Relaxed structures: Ag2NiSn

Films of Ag2NiSn with (100) faces were cut to different thicknesses. Each has the bulk's composition, and bare surfaces. Indices refer to the conventional cell of the ordered crystal (P4/nmm). On the tetragonal axes of the simpler crystal in which Ag and Sn aren't told apart, (100) is of the type {110}. The in-plane lattice was held at the bulk's, and all atoms relaxed.

The (100) surface of Ag2NiSn (P4/nmm), 4.2 Å film, relaxed in PBEsol:
8
Lattice="4.1549 0 0 0 7.4803 0 0 0 15.0775" pbc="T T F"
Ag 1.039 5.699 6.361
Sn 1.039 1.642 6.461
Ag 3.116 3.682 6.563
Ni 3.116 0.108 6.797
Ni 1.039 7.372 8.281
Ag 1.039 3.799 8.515
Sn 3.116 5.838 8.616
Ag 3.116 1.781 8.717

The (100) surface of Ag2NiSn (P4/nmm), 6.2 Å film, relaxed in PBEsol:
12
Lattice="4.1549 0 0 0 7.4803 0 0 0 17.155" pbc="T T F"
Sn 1.039 1.523 6.395
Ag 3.116 3.716 6.53
Ag 1.039 5.783 6.499
Ni 3.116 0.044 6.75
Ni 1.039 0.032 8.577
Ag 3.116 1.822 8.577
Ag 1.039 3.707 8.577
Sn 3.116 5.805 8.577
Ni 3.116 0.044 10.405
Ag 3.116 3.716 10.625
Ag 1.039 5.783 10.656
Sn 1.039 1.523 10.76

The (100) surface of Ag2NiSn (P4/nmm), 8.3 Å film, relaxed in PBEsol:
16
Lattice="4.1549 0 0 0 7.4803 0 0 0 19.2325" pbc="T T F"
Sn 1.039 1.573 6.344
Ag 1.039 5.833 6.485
Ag 3.116 3.633 6.554
Ni 3.116 0.2 6.754
Ni 1.039 0.097 8.546
Ag 1.039 3.688 8.493
Sn 3.116 5.898 8.517
Ag 3.116 1.786 8.766
Ag 1.039 5.694 10.467
Sn 1.039 1.582 10.716
Ag 3.116 3.792 10.74
Ni 3.116 7.384 10.686
Ni 1.039 7.28 12.479
Ag 3.116 1.647 12.748
Ag 1.039 3.848 12.679
Sn 3.116 5.907 12.888
